Relaxed structures: GeSiCSn

In GeSiCSn, every Si atom was replaced by Zr or Pb. Each began in the structure of GeSiCSn, and the atoms and the lattice relaxed within its symmetry.

GeSiCSn (P3m1), unstable to distortion according to a learned potential, relaxed in rev-vdW-DF2 (VASP):
{"group": "P3m1", "cell": {"a": 3.361, "c": 15.373}, "sites": [["C", "1a", 0, 0, 0.2012], ["C", "1c", "2/3", "1/3", 0.9997], ["Ge", "1b", "1/3", "2/3", 0.8085], ["Ge", "1c", "2/3", "1/3", 0.5606], ["Si", "1b", "1/3", "2/3", 0.9668], ["Si", "1c", "2/3", "1/3", 0.7203], ["Sn", "1a", 0, 0, 0.3461], ["Sn", "1c", "2/3", "1/3", 0.1488]]}

GeSiCSn (P3m1), unstable to distortion according to a learned potential, relaxed in LDA (SIESTA):
{"group": "P3m1", "cell": {"a": 3.323, "c": 15.136}, "sites": [["C", "1a", 0, 0, 0.2034], ["C", "1c", "2/3", "1/3", 0.0006], ["Ge", "1b", "1/3", "2/3", 0.8078], ["Ge", "1c", "2/3", "1/3", 0.5558], ["Si", "1b", "1/3", "2/3", 0.9673], ["Si", "1c", "2/3", "1/3", 0.7173], ["Sn", "1a", 0, 0, 0.3499], ["Sn", "1c", "2/3", "1/3", 0.1499]]}

GeZrCSn (P3m1), unstable to distortion according to a learned potential, relaxed in rev-vdW-DF2 (VASP):
{"group": "P3m1", "cell": {"a": 3.481, "c": 15.503}, "sites": [["C", "1a", 0, 0, 0.226], ["C", "1c", "2/3", "1/3", 0.0333], ["Ge", "1b", "1/3", "2/3", 0.8044], ["Ge", "1c", "2/3", "1/3", 0.4971], ["Sn", "1a", 0, 0, 0.3679], ["Sn", "1c", "2/3", "1/3", 0.1746], ["Zr", "1b", "1/3", "2/3", 0.9807], ["Zr", "1c", "2/3", "1/3", 0.6681]]}

GeZrCSn (P3m1), unstable to distortion according to a learned potential, relaxed in LDA (SIESTA):
{"group": "P3m1", "cell": {"a": 3.445, "c": 15.297}, "sites": [["C", "1a", 0, 0, 0.2268], ["C", "1c", "2/3", "1/3", 0.0332], ["Ge", "1b", "1/3", "2/3", 0.8038], ["Ge", "1c", "2/3", "1/3", 0.4968], ["Sn", "1a", 0, 0, 0.369], ["Sn", "1c", "2/3", "1/3", 0.1747], ["Zr", "1b", "1/3", "2/3", 0.9798], ["Zr", "1c", "2/3", "1/3", 0.6679]]}

GePbCSn (P3m1), unstable to distortion according to a learned potential, relaxed in rev-vdW-DF2 (VASP):
{"group": "P3m1", "cell": {"a": 3.633, "c": 16.149}, "sites": [["C", "1a", 0, 0, 0.2248], ["C", "1c", "2/3", "1/3", 0.0454], ["Ge", "1b", "1/3", "2/3", 0.8138], ["Ge", "1c", "2/3", "1/3", 0.4687], ["Pb", "1b", "1/3", "2/3", 0.9894], ["Pb", "1c", "2/3", "1/3", 0.6707], ["Sn", "1a", 0, 0, 0.3604], ["Sn", "1c", "2/3", "1/3", 0.1788]]}

GePbCSn (P3m1), unstable to distortion according to a learned potential, relaxed in LDA (SIESTA):
{"group": "P3m1", "cell": {"a": 3.6, "c": 15.87}, "sites": [["C", "1a", 0, 0, 0.2253], ["C", "1c", "2/3", "1/3", 0.0439], ["Ge", "1b", "1/3", "2/3", 0.8124], ["Ge", "1c", "2/3", "1/3", 0.4711], ["Pb", "1b", "1/3", "2/3", 0.9878], ["Pb", "1c", "2/3", "1/3", 0.6702], ["Sn", "1a", 0, 0, 0.3624], ["Sn", "1c", "2/3", "1/3", 0.179]]}
